Relaxed structures: CdTe

In CdTe, every Cd atom was replaced by Be or Mg. Each began in the structure of CdTe, and the atoms and the lattice relaxed within its symmetry.

CdTe (P63mc), relaxed in revPBE+D3(BJ) (Quantum ESPRESSO):
{"group": "P6_3mc", "cell": {"a": 4.585, "c": 7.541}, "sites": [["Cd", "2b", "1/3", "2/3", 0.0008], ["Te", "2b", "1/3", "2/3", 0.3742]]}

BeTe (P63mc), relaxed in PBEsol (GPAW):
{"group": "P6_3mc", "cell": {"a": 3.953, "c": 6.528}, "sites": [["Be", "2b", "1/3", "2/3", 0.0008], ["Te", "2b", "1/3", "2/3", 0.3742]]}

BeTe (P63mc), relaxed in revPBE+D3(BJ) (Quantum ESPRESSO):
{"group": "P6_3mc", "cell": {"a": 3.906, "c": 6.459}, "sites": [["Be", "2b", "1/3", "2/3", 0.001], ["Te", "2b", "1/3", "2/3", 0.374]]}

BeTe (P63mc), relaxed in SCAN (GPAW):
{"group": "P6_3mc", "cell": {"a": 3.972, "c": 6.566}, "sites": [["Be", "2b", "1/3", "2/3", 0.0009], ["Te", "2b", "1/3", "2/3", 0.3741]]}

MgTe (P63mc), relaxed in revPBE+D3(BJ) (Quantum ESPRESSO):
{"group": "P6_3mc", "cell": {"a": 4.509, "c": 7.342}, "sites": [["Mg", "2b", "1/3", "2/3", 0.9994], ["Te", "2b", "1/3", "2/3", 0.3756]]}

MgTe (P63mc), relaxed in SCAN (GPAW):
{"group": "P6_3mc", "cell": {"a": 4.57, "c": 7.451}, "sites": [["Mg", "2b", "1/3", "2/3", 0.9995], ["Te", "2b", "1/3", "2/3", 0.3755]]}

MgTe (P63mc), relaxed in PBE+D3 (SIESTA):
{"group": "P6_3mc", "cell": {"a": 4.582, "c": 7.43}, "sites": [["Mg", "2b", "1/3", "2/3", 0.9989], ["Te", "2b", "1/3", "2/3", 0.3761]]}
